Computed properties of GdAgS2 (R3m)

The starting structure is that of GdO (F-43m), with O replaced by S and half of the Gd replaced by Ag in one ordered arrangement.

Method
The geometry is from PBE (VASP, 500 eV cutoff) under symmetry constraints. Values from the machine-learned potential MACE-MPA-0 follow a separate relaxation.

Computing times, on virtual CPUs of a shared server
Method | k-points | One run
PBE (VASP) | 7×7×7 | 5.2 min on 4 CPUs
MACE-MPA-0 | n/a | under 1 s on 1 CPU
One run is the wall time to compute the 4-atom cell from scratch, at fixed geometry with those k-points, plus any analysis of its bands, orbitals and charges, which differs between methods.

The formation energy's elemental references include the S8 molecule. PBE: Without U the 4f levels lie too near the Fermi level. The spins were started parallel, and another order may lie lower.

Structure
data_GdAgS2
_symmetry_space_group_name_H-M 'R3m'
_symmetry_Int_Tables_number 160
_cell_length_a 4.422
_cell_length_b 4.422
_cell_length_c 19.11
_cell_angle_alpha 90
_cell_angle_beta 90
_cell_angle_gamma 120
loop_
_atom_site_label
_atom_site_fract_x
_atom_site_fract_y
_atom_site_fract_z
S1 0 0 0.8717
S2 0 0 0.3629
Ag1 0 0 0.0193
Gd1 0 0 0.4961

Gd has 4 S at 2.54 to 2.68 Å; Ag has 4 S at 2.56 to 2.82 Å.

Properties
Property | PBE | MACE-MPA-0
Band gap (eV) | 0.29 | n/a
Formation energy (eV/atom) | −1.128 | −1.111
Spin moment per atom (μB) | 1.75 | n/a
Volume per atom (Å³) | 26.96 | 26.62
Bulk modulus (GPa) | n/a | 37

The PBE gap is so narrow that the bands may be crossed or inverted.

Stability
At 0 K, MACE-MPA-0 finds no imaginary vibration in a supercell of 32 atoms.